Orthorhombic Cd2AlPO2 from first principles

This crystal was modelled from Zn2AlNO2 (Cmc21) by replacing Zn by Cd, then replacing N by P.

Method
Our DFT code relaxed the cell in r2SCAN, with our DFT code's soft PAW datasets, plane waves to 500 eV, Gaussian smearing of 0.02 eV. That geometry also served for the hybrid HSE06 (our DFT code). A copy was also relaxed with PBEsol (our DFT code).

Computing times, on virtual CPUs of a shared AMD EPYC server
Method | k-points | One run
r2SCAN (our DFT code) | 5×5×4 | 73 s on 1 CPU
PBEsol (our DFT code) | 5×5×4 | 35 s on 1 CPU
r2SCAN+D3(BJ) (our DFT code) | 5×5×4 | 36 s on 1 CPU
TASK (VASP) | 5×5×4 | not given
HSE06 (our DFT code) | 3×3×3 | 67 s on 1 CPU
DD-r2SCANH (our DFT code) | 3×3×3 | 51 s on 2 CPUs
One run is the wall time to compute the 12-atom cell from scratch, at fixed geometry with those k-points, plus any analysis of its bands, orbitals and charges, which differs between methods. One run of DD-r2SCANH (our DFT code) leaves out the run for its permittivity.

The formation energy's elemental references include orthorhombic P.

Structure
data_Cd2AlPO2
_symmetry_space_group_name_H-M 'Cmc21'
_symmetry_Int_Tables_number 36
_cell_length_a 10.217
_cell_length_b 6.449
_cell_length_c 6.169
_cell_angle_alpha 90
_cell_angle_beta 90
_cell_angle_gamma 90
loop_
_atom_site_label
_atom_site_fract_x
_atom_site_fract_y
_atom_site_fract_z
P1 0 0.3583 0.3407
O1 0.3523 0.331 0.3949
Al1 0 0.7029 0.4668
Cd1 0.324 0.3438 0.0302

Al has 2 O at 1.78 and 2 P at 2.34 to 2.35 Å; Cd has 3 O at 2.27 to 2.28 and 1 P at 2.51 Å.

Properties
Band gap (eV): r2SCAN gives 0.97, HSE06 gives 1.48, PBEsol gives 0.57
Formation energy (eV/atom): r2SCAN gives −1.305, PBEsol gives −1.135
Volume per atom (Å³): r2SCAN gives 16.94, PBEsol gives 16.75
Bulk modulus (GPa): PBEsol gives 92
Harmonic-mean electron mass (m_e): r2SCAN gives 0.171, PBEsol gives 0.131
Shear modulus (GPa): PBEsol gives 24

In r2SCAN the gap is nearly direct; the valence edge is mainly P p and O p. The hybrid DD-r2SCANH in our DFT code disagrees on the band gap, giving 1.85 eV.

Stability
At 0 K, r2SCAN finds no imaginary vibration at the zone centre.